Relaxed structures: Zn2HgN6F6

In Zn2HgN6F6, every N atom was replaced by P or As. Each began in the structure of Zn2HgN6F6, and the atoms and the lattice relaxed within its symmetry.

Zn2HgN6F6 (C2/m), relaxed in r2SCAN+rVV10 (our DFT code) (doubtful: two programs disagree under rVV10):
{"group": "C2/m", "cell": {"a": 5.712, "b": 9.875, "c": 7.728, "beta": 93.98}, "sites": [["F", "4i", 0.1467, 0.5, 0.126], ["F", "8j", 0.1947, 0.1826, 0.1265], ["Hg", "2a", 0, 0, 0], ["N", "4i", 0.0132, 0, 0.4306], ["N", "8j", 0.0259, 0.3337, 0.4332], ["Zn", "4g", 0, 0.3333, 0]]}

Zn2HgN6F6 (C2/m), relaxed in rVV10 (our DFT code) (doubtful: two programs disagree under rVV10):
{"group": "C2/m", "cell": {"a": 5.828, "b": 10.065, "c": 7.713, "beta": 95.14}, "sites": [["F", "4i", 0.1502, 0.5, 0.129], ["F", "8j", 0.1978, 0.1824, 0.1295], ["Hg", "2a", 0, 0, 0], ["N", "4i", 0.0167, 0, 0.4307], ["N", "8j", 0.0324, 0.3339, 0.4349], ["Zn", "4g", 0, 0.3334, 0]]}

Zn2HgN6F6 (C2/m), relaxed in vdW-DF-C09 (SIESTA):
{"group": "C2/m", "cell": {"a": 5.735, "b": 9.899, "c": 7.536, "beta": 94.49}, "sites": [["F", "4i", 0.1485, 0.5, 0.1323], ["F", "8j", 0.1961, 0.1826, 0.133], ["Hg", "2a", 0, 0, 0], ["N", "4i", 0.0156, 0, 0.4265], ["N", "8j", 0.0291, 0.3338, 0.4297], ["Zn", "4g", 0, 0.3333, 0]]}

Zn2HgP6F6 (C2/m), unstable to distortion according to a learned potential, relaxed in rVV10 (our DFT code):
{"group": "C2/m", "cell": {"a": 5.795, "b": 10.041, "c": 8.658, "beta": 102.74}, "sites": [["F", "4i", 0.1699, 0.5, 0.1207], ["F", "8j", 0.2255, 0.1854, 0.1214], ["Hg", "2a", 0, 0, 0], ["P", "4i", 0.1406, 0, 0.4256], ["P", "8j", 0.1439, 0.3341, 0.4286], ["Zn", "4g", 0, 0.3332, 0]]}

Zn2HgP6F6 (C2/m), unstable to distortion according to a learned potential, relaxed in vdW-DF3-opt1 (Quantum ESPRESSO):
{"group": "C2/m", "cell": {"a": 5.713, "b": 9.898, "c": 8.564, "beta": 102.72}, "sites": [["F", "4i", 0.1698, 0.5, 0.1205], ["F", "8j", 0.2258, 0.1856, 0.1214], ["Hg", "2a", 0, 0, 0], ["P", "4i", 0.1396, 0, 0.4239], ["P", "8j", 0.1438, 0.3343, 0.4276], ["Zn", "4g", 0, 0.3332, 0]]}

Zn2HgP6F6 (C2/m), unstable to distortion according to a learned potential, relaxed in vdW-DF-C09 (SIESTA):
{"group": "C2/m", "cell": {"a": 5.734, "b": 9.934, "c": 8.372, "beta": 103.12}, "sites": [["F", "4i", 0.1722, 0.5, 0.1231], ["F", "8j", 0.226, 0.1849, 0.1242], ["Hg", "2a", 0, 0, 0], ["P", "4i", 0.1379, 0, 0.4202], ["P", "8j", 0.143, 0.3345, 0.4249], ["Zn", "4g", 0, 0.3333, 0]]}
